Relaxed structures: In4Se3S

The S and Se atoms of In4Se3S were arranged in different patterns on the sites that they share. All patterns used one cell of 16 atoms with 8 of these sites, and the atoms and the lattice relaxed.

In4Se3S (P3m1), P3m1 order with 17% unlike pairs, relaxed in PBE+D3(BJ) (Quantum ESPRESSO):
{"group": "P3m1", "cell": {"a": 3.995, "c": 16.438}, "sites": [["In", "1b", "1/3", "2/3", 0.4128], ["In", "1b", "1/3", "2/3", 0.5823], ["In", "1c", "2/3", "1/3", 0.0903], ["In", "1c", "2/3", "1/3", 0.9203], ["S", "1a", 0, 0, 0.158], ["Se", "1a", 0, 0, 0.8408], ["Se", "1c", "2/3", "1/3", 0.3337], ["Se", "1c", "2/3", "1/3", 0.6618]]}

In4Se3S (P-6m2), relaxed in PBE+D3(BJ) (Quantum ESPRESSO):
{"group": "P-6m2", "cell": {"a": 3.994, "c": 32.888}, "sites": [["In", "2h", "1/3", "2/3", 0.2113], ["In", "2h", "1/3", "2/3", 0.2961], ["In", "2i", "2/3", "1/3", 0.0424], ["In", "2i", "2/3", "1/3", 0.4574], ["S", "2g", 0, 0, 0.4236], ["Se", "2g", 0, 0, 0.0821], ["Se", "2i", "2/3", "1/3", 0.1716], ["Se", "2i", "2/3", "1/3", 0.3357]]}

In4Se3S (P3m1), P3m1 order with 0% unlike pairs, relaxed in PBE+D3(BJ) (Quantum ESPRESSO):
{"group": "P3m1", "cell": {"a": 3.993, "c": 32.866}, "sites": [["In", "1b", "1/3", "2/3", 0.2138], ["In", "1b", "1/3", "2/3", 0.2988], ["In", "1b", "1/3", "2/3", 0.706], ["In", "1b", "1/3", "2/3", 0.7908], ["In", "1c", "2/3", "1/3", 0.0446], ["In", "1c", "2/3", "1/3", 0.4517], ["In", "1c", "2/3", "1/3", 0.5368], ["In", "1c", "2/3", "1/3", 0.9598], ["S", "1a", 0, 0, 0.418], ["S", "1c", "2/3", "1/3", 0.3326], ["Se", "1a", 0, 0, 0.0844], ["Se", "1a", 0, 0, 0.5766], ["Se", "1a", 0, 0, 0.92], ["Se", "1c", "2/3", "1/3", 0.174], ["Se", "1c", "2/3", "1/3", 0.6663], ["Se", "1c", "2/3", "1/3", 0.8306]]}
